Relaxed structures: Ba2ZnSi2O7

In Ba2ZnSi2O7, one O atom in 14 (site 4 of 4) was replaced by H, S or Cl. All runs used one cell of 24 atoms, in which the atoms and the lattice relaxed.

Ba2ZnSi2O7 (C2/c), relaxed in HSE06:
{"group": "C2/c", "cell": {"a": 8.451, "b": 10.753, "c": 8.465, "beta": 110.9}, "sites": [["Ba", "8f", 0.2267, 0.041, 0.9747], ["O", "4e", 0, 0.3334, 0.75], ["O", "8f", 0.028, 0.3517, 0.456], ["O", "8f", 0.1084, 0.1324, 0.6323], ["O", "8f", 0.2004, 0.1574, 0.2668], ["Si", "8f", 0.1133, 0.2814, 0.6371], ["Zn", "4e", 0, 0.2581, 0.25]]}

Ba2ZnSi2O7 (C2/c), relaxed in r2SCAN+D3(BJ):
{"group": "C2/c", "cell": {"a": 8.411, "b": 10.694, "c": 8.421, "beta": 111.23}, "sites": [["Ba", "8f", 0.2258, 0.0429, 0.9733], ["O", "4e", 0, 0.334, 0.75], ["O", "8f", 0.0285, 0.3536, 0.4552], ["O", "8f", 0.1097, 0.1324, 0.6321], ["O", "8f", 0.1981, 0.1566, 0.2638], ["Si", "8f", 0.1144, 0.2823, 0.6372], ["Zn", "4e", 0, 0.2588, 0.25]]}

H substituting for O (site 4 of 4) in Ba2ZnSi2O7 (C2/c), 1 in 14, spin-polarized, relaxed in HSE06:
24
Lattice="4.3179 -5.4101 0.1394 4.2697 5.3745 0.0834 -2.9092 -0.027 7.8742" pbc="T T T"
Ba 6.558 -0.414 0.476
O 3.777 -1.755 0.552
O 4.712 4.008 0.934
Si 4.62 2.412 1.053
O 3.055 2.016 1.568
Zn 3.288 -2.919 2.127
O 5.605 1.81 2.183
H 0.891 2.113 2.634
Si 2.302 2.516 2.963
O 2.48 4.092 3.096
Ba 0.671 -0.484 3.716
O 3.158 -1.766 3.798
O 2.717 1.601 4.233
Ba 5.178 0.4 4.41
O -0.794 1.311 5.028
Si 3.533 -2.487 5.21
O 4.907 -1.848 5.818
Zn 2.273 2.564 5.935
O -0.257 -1.822 6.014
O 2.371 -1.971 6.308
O 0.895 -4.093 6.921
Si 0.916 -2.485 6.961
Ba -0.894 0.319 7.541
O 1.861 1.54 7.545

H substituting for O (site 4 of 4) in Ba2ZnSi2O7 (C2/c), 1 in 14, spin-polarized, relaxed in PBEsol:
24
Lattice="4.2959 -5.3677 0.1448 4.2268 5.3149 0.0652 -2.8976 -0.0384 7.8287" pbc="T T T"
Ba 6.502 -0.434 0.486
O 3.745 -1.711 0.564
O 4.674 3.994 0.936
Si 4.581 2.386 1.037
O 2.995 1.986 1.518
Zn 3.276 -2.896 2.119
O 5.55 1.781 2.195
H 0.805 2.048 2.581
Si 2.24 2.476 2.931
O 2.427 4.063 3.058
Ba 0.673 -0.51 3.67
O 3.161 -1.725 3.772
O 2.676 1.541 4.194
Ba 5.123 0.385 4.388
O -0.789 1.268 4.972
Si 3.528 -2.48 5.179
O 4.899 -1.838 5.815
O -0.248 -1.818 5.948
Zn 2.257 2.507 5.883
O 2.37 -1.959 6.289
O 0.893 -4.098 6.9
Si 0.908 -2.481 6.932
Ba -0.895 0.303 7.468
O 1.853 1.486 7.485

H substituting for O (site 4 of 4) in Ba2ZnSi2O7 (C2/c), 1 in 14, spin-polarized, relaxed in r2SCAN:
24
Lattice="4.3141 -5.3967 0.1424 4.2662 5.3609 0.0691 -2.9162 -0.0399 7.8418" pbc="T T T"
O 3.798 -1.743 0.547
Ba 6.545 -0.436 0.461
O 4.715 4.004 0.931
Si 4.63 2.405 1.051
O 3.069 2 1.571
Zn 3.322 -2.941 2.104
O 5.621 1.821 2.188
H 0.88 2.09 2.579
Si 2.285 2.5 2.948
O 2.466 4.076 3.085
Ba 0.692 -0.519 3.703
O 3.222 -1.754 3.75
O 2.676 1.581 4.224
Ba 5.156 0.395 4.383
O 3.516 -4.095 5.133
Si 3.527 -2.483 5.175
O 4.873 -1.848 5.855
Zn 2.242 2.551 5.913
O -0.3 -1.826 5.993
O 2.313 -1.952 6.211
O 0.882 -4.092 6.889
Si 0.891 -2.483 6.92
Ba -0.911 0.326 7.511
O 1.858 1.513 7.513

H substituting for O (site 4 of 4) in Ba2ZnSi2O7 (C2/c), 1 in 14, spin-polarized, relaxed in r2SCAN+D3(BJ):
24
Lattice="4.3011 -5.3734 0.1438 4.2498 5.3347 0.0606 -2.9119 -0.0462 7.8076" pbc="T T T"
O 3.79 -1.723 0.549
Ba 6.52 -0.443 0.46
O 4.7 3.985 0.922
Si 4.615 2.389 1.042
O 3.054 1.985 1.555
Zn 3.32 -2.935 2.092
O 5.601 1.812 2.183
H 0.866 2.066 2.554
Si 2.267 2.479 2.93
O 2.449 4.053 3.069
O 3.227 -1.738 3.725
Ba 0.694 -0.528 3.681
O 2.657 1.555 4.201
Ba 5.131 0.389 4.363
O 3.503 -4.082 5.103
Si 3.516 -2.472 5.149
O 4.853 -1.841 5.846
Zn 2.227 2.529 5.883
O -0.308 -1.819 5.962
O 2.297 -1.939 6.172
O 0.874 -4.079 6.864
Si 0.882 -2.472 6.89
Ba -0.918 0.323 7.473
O 1.85 1.485 7.475

S substituting for O (site 4 of 4) in Ba2ZnSi2O7 (C2/c), 1 in 14, relaxed in HSE06:
24
Lattice="4.3996 -5.4835 -0.0051 4.2874 5.3952 0.2218 -2.954 0.1992 7.9587" pbc="T T T"
O 3.866 -1.644 0.194
Ba 6.636 -0.55 0.444
O 4.881 3.994 1.201
Si 4.924 2.399 1.377
S 1.131 1.897 1.818
O 6.3 1.721 1.928
Zn 3.531 -2.481 1.958
O 3.933 2.044 2.687
Si 2.478 2.558 3.293
O 2.451 4.155 3.373
O 3.345 -1.532 3.649
Ba 0.642 -0.42 3.802
Ba 5.248 0.465 4.445
O 2.262 1.683 4.633
O 3.422 -3.946 4.963
Si 3.426 -2.34 5.07
O 2.02 -1.832 5.825
O -0.57 -1.773 6.035
O 4.649 -1.735 5.978
Zn 1.947 2.709 6.275
Si 0.762 -2.348 6.802
O 0.826 -3.95 6.891
Ba -0.849 0.468 7.478
O 1.535 1.789 7.985

S substituting for O (site 4 of 4) in Ba2ZnSi2O7 (C2/c), 1 in 14, relaxed in PBEsol:
24
Lattice="4.3739 -5.4389 -0.0138 4.2602 5.35 0.2204 -2.944 0.2046 7.9053" pbc="T T T"
O 3.846 -1.607 0.191
Ba 6.579 -0.558 0.447
O 4.842 3.987 1.185
Si 4.898 2.384 1.37
S 1.124 1.877 1.777
Zn 3.532 -2.458 1.943
O 6.282 1.696 1.922
O 3.92 2.034 2.7
Si 2.441 2.542 3.281
O 2.412 4.151 3.349
O 3.344 -1.479 3.6
Ba 0.634 -0.426 3.751
Ba 5.214 0.476 4.425
O 2.216 1.646 4.618
O 3.409 -3.929 4.896
Si 3.413 -2.314 5.017
O 1.995 -1.801 5.758
O -0.588 -1.759 5.97
O 4.62 -1.704 5.96
Zn 1.918 2.683 6.246
O 0.831 -3.943 6.848
Si 0.747 -2.332 6.752
Ba -0.855 0.472 7.403
O 1.508 1.75 7.934

S substituting for O (site 4 of 4) in Ba2ZnSi2O7 (C2/c), 1 in 14, relaxed in r2SCAN:
24
Lattice="4.3929 -5.4792 0.0039 4.2778 5.3882 0.208 -2.9526 0.1837 7.9351" pbc="T T T"
O 3.839 -1.634 0.212
Ba 6.603 -0.566 0.436
O 4.869 3.987 1.179
Si 4.914 2.392 1.359
S 1.098 1.885 1.806
O 6.286 1.718 1.933
Zn 3.52 -2.474 1.967
O 3.906 2.035 2.654
Si 2.453 2.542 3.273
O 2.424 4.141 3.356
O 3.335 -1.521 3.647
Ba 0.642 -0.449 3.781
Ba 5.225 0.477 4.428
O 2.262 1.657 4.614
O 3.426 -3.947 4.935
Si 3.434 -2.342 5.063
O 2.042 -1.835 5.848
O -0.556 -1.797 5.997
O 4.663 -1.745 5.97
Zn 1.953 2.691 6.247
Si 0.764 -2.36 6.796
O 0.833 -3.963 6.886
Ba -0.86 0.463 7.435
O 1.542 1.756 7.941

S substituting for O (site 4 of 4) in Ba2ZnSi2O7 (C2/c), 1 in 14, relaxed in r2SCAN+D3(BJ):
24
Lattice="4.377 -5.4532 0.0011 4.2629 5.3632 0.2051 -2.9464 0.1831 7.9025" pbc="T T T"
O 3.823 -1.615 0.211
Ba 6.572 -0.569 0.432
O 4.851 3.97 1.166
Si 4.898 2.376 1.352
S 1.09 1.871 1.79
O 6.267 1.706 1.931
Zn 3.508 -2.455 1.96
O 3.891 2.024 2.645
Si 2.436 2.525 3.26
O 2.403 4.123 3.342
O 3.327 -1.494 3.629
Ba 0.636 -0.453 3.756
Ba 5.204 0.484 4.411
O 2.248 1.636 4.597
O 3.417 -3.925 4.899
Si 3.424 -2.323 5.038
O 2.035 -1.819 5.823
O -0.558 -1.79 5.962
O 4.648 -1.732 5.952
Zn 1.943 2.673 6.223
Si 0.758 -2.346 6.768
O 0.83 -3.948 6.86
Ba -0.865 0.465 7.392
O 1.535 1.733 7.908

Cl substituting for O (site 4 of 4) in Ba2ZnSi2O7 (C2/c), 1 in 14, spin-polarized, relaxed in HSE06:
24
Lattice="4.393 -5.5678 0.1645 4.1054 5.3364 -0.0443 -2.9803 -0.0696 8.2377" pbc="T T T"
O 3.897 -1.773 0.476
Ba 6.486 -0.512 0.484
O 4.497 3.877 0.626
Si 4.57 2.305 0.894
O 3.122 1.874 1.644
O 5.721 1.8 1.924
Zn 2.872 -1.937 2.189
Cl 4.776 -3.896 2.424
Si 2.283 2.379 2.952
O 2.281 3.962 3.063
O 2.987 -1.92 4.243
Ba 0.658 -0.627 4.254
O 2.56 1.542 4.297
Ba 5.058 0.158 4.499
O -0.917 1.231 5.303
Si 3.52 -2.725 5.542
O 4.96 -2.086 5.944
Zn 2.139 2.404 6.141
O -0.203 -2.026 6.344
O 2.462 -2.239 6.749
O 0.874 -4.279 7.322
Si 0.951 -2.674 7.329
O 1.641 1.354 7.751
Ba -0.978 0.195 7.9

Cl substituting for O (site 4 of 4) in Ba2ZnSi2O7 (C2/c), 1 in 14, spin-polarized, relaxed in PBEsol:
24
Lattice="4.378 -5.5089 0.1601 4.106 5.2909 -0.0603 -2.994 -0.0845 8.1315" pbc="T T T"
Ba 6.496 -0.529 0.445
O 3.93 -1.725 0.495
O 4.505 3.83 0.631
Si 4.568 2.246 0.891
O 3.095 1.811 1.606
O 5.707 1.717 1.944
Zn 2.832 -1.921 2.128
Cl 4.727 -3.893 2.365
Si 2.245 2.339 2.912
O 2.267 3.931 3.019
O 3.094 -1.804 4.112
Ba 0.673 -0.633 4.215
O 2.518 1.483 4.262
Ba 5.05 0.18 4.405
O -0.916 1.232 5.201
Si 3.524 -2.658 5.435
O 4.941 -2.014 5.943
Zn 2.104 2.359 6.068
O -0.272 -1.994 6.271
O 2.385 -2.141 6.569
O 0.876 -4.254 7.215
Si 0.918 -2.64 7.227
O 1.633 1.27 7.636
Ba -1.02 0.179 7.781

Cl substituting for O (site 4 of 4) in Ba2ZnSi2O7 (C2/c), 1 in 14, spin-polarized, relaxed in r2SCAN:
24
Lattice="4.4013 -5.5507 0.1765 4.1112 5.3179 -0.0648 -2.9931 -0.095 8.165" pbc="T T T"
Ba 6.518 -0.545 0.448
O 3.946 -1.775 0.477
O 4.506 3.844 0.651
Si 4.581 2.27 0.913
O 3.129 1.827 1.65
O 5.735 1.777 1.951
Zn 2.881 -1.905 2.144
Cl 4.766 -3.933 2.376
Si 2.248 2.344 2.927
O 2.253 3.928 3.031
O 3.141 -1.874 4.143
Ba 0.685 -0.673 4.214
O 2.506 1.505 4.279
Ba 5.065 0.174 4.427
O -0.888 1.239 5.232
Si 3.55 -2.7 5.476
O 4.947 -2.054 6.013
Zn 2.097 2.365 6.101
O -0.266 -2.042 6.304
O 2.382 -2.193 6.572
O 0.885 -4.288 7.235
Si 0.928 -2.682 7.244
O 1.643 1.292 7.695
Ba -1.006 0.167 7.817

Cl substituting for O (site 4 of 4) in Ba2ZnSi2O7 (C2/c), 1 in 14, spin-polarized, relaxed in r2SCAN+D3(BJ):
24
Lattice="4.3907 -5.5513 0.1892 4.0359 5.2662 -0.0929 -2.978 -0.1073 8.1725" pbc="T T T"
O 3.834 -1.775 0.451
Ba 6.42 -0.549 0.508
O 4.445 3.863 0.722
Si 4.504 2.277 0.908
O 3.02 1.827 1.569
O 5.614 1.778 1.986
Zn 2.916 -1.91 2.204
Cl 4.66 -3.934 2.351
Si 2.161 2.316 2.871
O 2.146 3.898 2.983
Ba 0.628 -0.718 4.095
O 2.449 1.465 4.204
O 3.001 -1.935 4.257
Ba 4.975 0.154 4.421
O -0.848 1.181 5.225
Si 3.561 -2.759 5.531
O 0.594 3.455 5.768
Zn 2.108 2.291 6.044
O -0.149 -2.1 6.216
O 2.501 -2.34 6.761
O 0.862 -4.34 7.26
Si 0.955 -2.737 7.259
O 1.634 1.313 7.689
Ba -0.999 0.122 7.753
